Relaxed structures: La6Rh2CoPt

In La6Rh2CoPt, one Rh atom in 8 (next to 1 Co and 6 La) was replaced by Pd or Ag. All runs used one cell of 40 atoms, in which the atoms and the lattice relaxed.

La6Rh2CoPt (R3), relaxed in r2SCAN:
{"group": "R3", "cell": {"a": 7.165, "c": 19.752}, "sites": [["Co", "3a", 0, 0, 0.5911], ["La", "9b", 0.0072, 0.3246, 0.504], ["La", "9b", 0.0081, 0.6714, 0.3334], ["Pt", "3a", 0, 0, 0.088], ["Rh", "3a", 0, 0, 0.2457], ["Rh", "3a", 0, 0, 0.7498]]}

La6Rh2CoPt (R3), relaxed in PBEsol:
{"group": "R3", "cell": {"a": 7.056, "c": 19.381}, "sites": [["Co", "3a", 0, 0, 0.4072], ["La", "9b", 0.0045, 0.6694, 0.3334], ["La", "9b", 0.0218, 0.3419, 0.1627], ["Pt", "3a", 0, 0, 0.91], ["Rh", "3a", 0, 0, 0.2518], ["Rh", "3a", 0, 0, 0.7558]]}

La6Rh2CoPt (R3), relaxed in r2SCAN+SOC:
{"group": "R3", "cell": {"a": 7.163, "c": 19.731}, "sites": [["Co", "3a", 0, 0, 0.5915], ["La", "9b", 0.007, 0.671, 0.3335], ["La", "9b", 0.0079, 0.3246, 0.5039], ["Pt", "3a", 0, 0, 0.0886], ["Rh", "3a", 0, 0, 0.2452], ["Rh", "3a", 0, 0, 0.7494]]}

La6Rh2CoPt (R3), relaxed in HSE06:
{"group": "R3", "cell": {"a": 7.168, "c": 19.777}, "sites": [["Co", "3a", 0, 0, 0.41], ["La", "9b", 0.0039, 0.6756, 0.3333], ["La", "9b", 0.0143, 0.3416, 0.1624], ["Pt", "3a", 0, 0, 0.9119], ["Rh", "3a", 0, 0, 0.2504], ["Rh", "3a", 0, 0, 0.7536]]}

La6Rh2CoPt (R3), relaxed in HSE12s:
{"group": "R3", "cell": {"a": 7.168, "c": 19.814}, "sites": [["Co", "3a", 0, 0, 0.5901], ["La", "9b", 0.0068, 0.3251, 0.5043], ["La", "9b", 0.0085, 0.6706, 0.3334], ["Pt", "3a", 0, 0, 0.0884], ["Rh", "3a", 0, 0, 0.2463], ["Rh", "3a", 0, 0, 0.749]]}

Pd substituting for Rh (next to 1 Co and 6 La) in La6Rh2CoPt (R3), 1 in 8, relaxed in r2SCAN:
{"group": "R3", "cell": {"a": 14.334, "c": 19.811}, "sites": [["Co", "3a", 0, 0, 0.4097], ["Co", "9b", 0.1658, 0.832, 0.7416], ["La", "9b", 0.0026, 0.8403, 0.4968], ["La", "9b", 0.0028, 0.8291, 0.8281], ["La", "9b", 0.003, 0.6673, 0.6655], ["La", "9b", 0.004, 0.1687, 0.666], ["La", "9b", 0.0042, 0.3432, 0.4973], ["La", "9b", 0.1656, 0.4976, 0.6662], ["La", "9b", 0.1674, 0.4981, 0.0036], ["La", "9b", 0.1681, 0.6765, 0.8265], ["Pd", "3a", 0, 0, 0.2509], ["Pt", "3a", 0, 0, 0.9104], ["Pt", "9b", 0.003, 0.5008, 0.912], ["Rh", "3a", 0, 0, 0.7531], ["Rh", "9b", 0.0001, 0.5003, 0.2507], ["Rh", "9b", 0.0003, 0.4994, 0.755]]}

Pd substituting for Rh (next to 1 Co and 6 La) in La6Rh2CoPt (R3), 1 in 8, relaxed in PBEsol:
{"group": "R3", "cell": {"a": 14.113, "c": 19.423}, "sites": [["Co", "3a", 0, 0, 0.4073], ["Co", "9b", 0.1659, 0.8324, 0.74], ["La", "9b", 0.0004, 0.6647, 0.6659], ["La", "9b", 0.001, 0.1657, 0.666], ["La", "9b", 0.001, 0.1675, 0.9997], ["La", "9b", 0.003, 0.826, 0.8282], ["La", "9b", 0.0052, 0.3255, 0.8305], ["La", "9b", 0.0057, 0.8433, 0.4965], ["La", "9b", 0.164, 0.4949, 0.0035], ["La", "9b", 0.1719, 0.6798, 0.8272], ["Pd", "3a", 0, 0, 0.2538], ["Pt", "3a", 0, 0, 0.9085], ["Pt", "9b", 0.0028, 0.5007, 0.9098], ["Rh", "3a", 0, 0, 0.7546], ["Rh", "9b", 0.0001, 0.5004, 0.2522], ["Rh", "9b", 0.0011, 0.4998, 0.7565]]}

Pd substituting for Rh (next to 1 Co and 6 La) in La6Rh2CoPt (R3), 1 in 8, relaxed in r2SCAN+SOC:
{"group": "R3", "cell": {"a": 14.327, "c": 19.792}, "sites": [["Co", "3a", 0, 0, 0.4092], ["Co", "9b", 0.1659, 0.832, 0.7411], ["La", "9b", 0.0023, 0.6668, 0.6655], ["La", "9b", 0.0029, 0.8286, 0.8281], ["La", "9b", 0.003, 0.8407, 0.4969], ["La", "9b", 0.0033, 0.1683, 0.6659], ["La", "9b", 0.0048, 0.3438, 0.4975], ["La", "9b", 0.166, 0.4984, 0.6661], ["La", "9b", 0.1665, 0.4974, 0.0036], ["La", "9b", 0.1689, 0.6772, 0.8267], ["Pd", "3a", 0, 0, 0.2518], ["Pt", "3a", 0, 0, 0.9096], ["Pt", "9b", 0.0032, 0.5008, 0.9113], ["Rh", "3a", 0, 0, 0.7535], ["Rh", "9b", 0, 0.5004, 0.2511], ["Rh", "9b", 0.0006, 0.4996, 0.7555]]}

Pd substituting for Rh (next to 1 Co and 6 La) in La6Rh2CoPt (R3), 1 in 8, relaxed in HSE06:
{"group": "R3", "cell": {"a": 14.341, "c": 19.855}, "sites": [["Co", "3a", 0, 0, 0.4116], ["Co", "9b", 0.1658, 0.8324, 0.7428], ["La", "9b", 0.002, 0.8394, 0.4968], ["La", "9b", 0.0028, 0.8298, 0.8279], ["La", "9b", 0.0036, 0.6684, 0.6656], ["La", "9b", 0.0037, 0.3423, 0.497], ["La", "9b", 0.0043, 0.1694, 0.6659], ["La", "9b", 0.1661, 0.4971, 0.6662], ["La", "9b", 0.1671, 0.6755, 0.8262], ["La", "9b", 0.1678, 0.4988, 0.0038], ["Pd", "3a", 0, 0, 0.2506], ["Pt", "3a", 0, 0, 0.9105], ["Pt", "9b", 0.003, 0.5008, 0.9121], ["Rh", "3a", 0, 0, 0.7523], ["Rh", "9b", 0.0001, 0.5003, 0.2507], ["Rh", "9b", 0.0002, 0.4993, 0.7541]]}

Pd substituting for Rh (next to 1 Co and 6 La) in La6Rh2CoPt (R3), 1 in 8, relaxed in HSE12s:
{"group": "R3", "cell": {"a": 14.341, "c": 19.893}, "sites": [["Co", "3a", 0, 0, 0.4117], ["Co", "9b", 0.1658, 0.8324, 0.7425], ["La", "9b", 0.0023, 0.8397, 0.4968], ["La", "9b", 0.0027, 0.8295, 0.8278], ["La", "9b", 0.0033, 0.6681, 0.6656], ["La", "9b", 0.004, 0.1691, 0.6658], ["La", "9b", 0.004, 0.3427, 0.4969], ["La", "9b", 0.1661, 0.4972, 0.6662], ["La", "9b", 0.1673, 0.6759, 0.826], ["La", "9b", 0.1674, 0.4984, 0.004], ["Pd", "3a", 0, 0, 0.2511], ["Pt", "3a", 0, 0, 0.9101], ["Pt", "9b", 0.0031, 0.5008, 0.9117], ["Rh", "3a", 0, 0, 0.7524], ["Rh", "9b", 0.0001, 0.5004, 0.2513], ["Rh", "9b", 0.0003, 0.4993, 0.7543]]}

Ag substituting for Rh (next to 1 Co and 6 La) in La6Rh2CoPt (R3), 1 in 8, relaxed in r2SCAN:
{"group": "R3", "cell": {"a": 14.333, "c": 19.908}, "sites": [["Ag", "3a", 0, 0, 0.2545], ["Co", "3a", 0, 0, 0.4102], ["Co", "9b", 0.1653, 0.8307, 0.7403], ["La", "9b", 0.0002, 0.8278, 0.8261], ["La", "9b", 0.0009, 0.8384, 0.4979], ["La", "9b", 0.0009, 0.6651, 0.6639], ["La", "9b", 0.0045, 0.1699, 0.6653], ["La", "9b", 0.0048, 0.3458, 0.4994], ["La", "9b", 0.1609, 0.4929, 0.0097], ["La", "9b", 0.1663, 0.0001, 0.9984], ["La", "9b", 0.1673, 0.6802, 0.8228], ["Pt", "3a", 0, 0, 0.9078], ["Pt", "9b", 0.0068, 0.5021, 0.9117], ["Rh", "3a", 0, 0, 0.7513], ["Rh", "9b", 0.0017, 0.4991, 0.756], ["Rh", "9b", 0.1661, 0.8325, 0.5846]]}

Ag substituting for Rh (next to 1 Co and 6 La) in La6Rh2CoPt (R3), 1 in 8, relaxed in PBEsol:
{"group": "R3", "cell": {"a": 14.107, "c": 19.494}, "sites": [["Ag", "3a", 0, 0, 0.2587], ["Co", "3a", 0, 0, 0.407], ["Co", "9b", 0.1652, 0.8318, 0.7387], ["La", "9b", 0.0004, 0.1654, 0.6652], ["La", "9b", 0.0011, 0.8246, 0.8266], ["La", "9b", 0.0016, 0.1659, 0.9987], ["La", "9b", 0.0041, 0.6693, 0.9978], ["La", "9b", 0.0045, 0.842, 0.4969], ["La", "9b", 0.0066, 0.3239, 0.8321], ["La", "9b", 0.1563, 0.4884, 0.0088], ["La", "9b", 0.1716, 0.6834, 0.8244], ["Pt", "3a", 0, 0, 0.9062], ["Pt", "9b", 0.006, 0.5016, 0.9091], ["Rh", "3a", 0, 0, 0.7534], ["Rh", "9b", 0.0001, 0.5009, 0.2528], ["Rh", "9b", 0.0032, 0.5, 0.7577]]}

Ag substituting for Rh (next to 1 Co and 6 La) in La6Rh2CoPt (R3), 1 in 8, relaxed in r2SCAN+SOC:
{"group": "R3", "cell": {"a": 14.325, "c": 19.885}, "sites": [["Ag", "3a", 0, 0, 0.2563], ["Co", "3a", 0, 0, 0.4096], ["Co", "9b", 0.1655, 0.831, 0.7398], ["La", "9b", 0.0003, 0.1656, 0.9983], ["La", "9b", 0.0003, 0.6647, 0.6637], ["La", "9b", 0.0005, 0.8272, 0.8259], ["La", "9b", 0.001, 0.8385, 0.4978], ["La", "9b", 0.0038, 0.1694, 0.6651], ["La", "9b", 0.0058, 0.3467, 0.4995], ["La", "9b", 0.1596, 0.4917, 0.0098], ["La", "9b", 0.1685, 0.6808, 0.8233], ["Pt", "3a", 0, 0, 0.9067], ["Pt", "9b", 0.0072, 0.502, 0.9109], ["Rh", "3a", 0, 0, 0.7517], ["Rh", "9b", 0.0024, 0.4994, 0.7567], ["Rh", "9b", 0.166, 0.8323, 0.585]]}

Ag substituting for Rh (next to 1 Co and 6 La) in La6Rh2CoPt (R3), 1 in 8, relaxed in HSE06:
{"group": "R3", "cell": {"a": 14.345, "c": 19.974}, "sites": [["Ag", "3a", 0, 0, 0.2533], ["Co", "3a", 0, 0, 0.4131], ["Co", "9b", 0.1652, 0.8314, 0.7415], ["La", "9b", 0, 0.6684, 0.9973], ["La", "9b", 0.0004, 0.8289, 0.826], ["La", "9b", 0.0039, 0.3445, 0.4989], ["La", "9b", 0.0049, 0.1705, 0.6652], ["La", "9b", 0.1621, 0.4939, 0.0099], ["La", "9b", 0.1627, 0.1625, 0.4982], ["La", "9b", 0.1656, 0.6786, 0.8223], ["La", "9b", 0.1674, 0.0016, 0.9985], ["Pt", "3a", 0, 0, 0.9081], ["Pt", "9b", 0.007, 0.502, 0.9121], ["Rh", "3a", 0, 0, 0.7505], ["Rh", "9b", 0.0013, 0.4988, 0.7549], ["Rh", "9b", 0.1659, 0.8326, 0.5842]]}

Ag substituting for Rh (next to 1 Co and 6 La) in La6Rh2CoPt (R3), 1 in 8, relaxed in HSE12s:
{"group": "R3", "cell": {"a": 14.349, "c": 20.005}, "sites": [["Ag", "3a", 0, 0, 0.2539], ["Co", "3a", 0, 0, 0.4132], ["Co", "9b", 0.165, 0.8315, 0.7412], ["La", "9b", 0.0003, 0.8378, 0.4981], ["La", "9b", 0.0003, 0.8285, 0.8258], ["La", "9b", 0.0003, 0.6686, 0.9973], ["La", "9b", 0.0043, 0.3452, 0.4988], ["La", "9b", 0.0044, 0.17, 0.665], ["La", "9b", 0.1612, 0.4933, 0.0102], ["La", "9b", 0.1655, 0.6787, 0.8222], ["La", "9b", 0.1675, 0.0017, 0.9985], ["Pt", "3a", 0, 0, 0.9078], ["Pt", "9b", 0.0069, 0.502, 0.9117], ["Rh", "3a", 0, 0, 0.7508], ["Rh", "9b", 0, 0.5007, 0.2515], ["Rh", "9b", 0.0014, 0.4986, 0.7552]]}
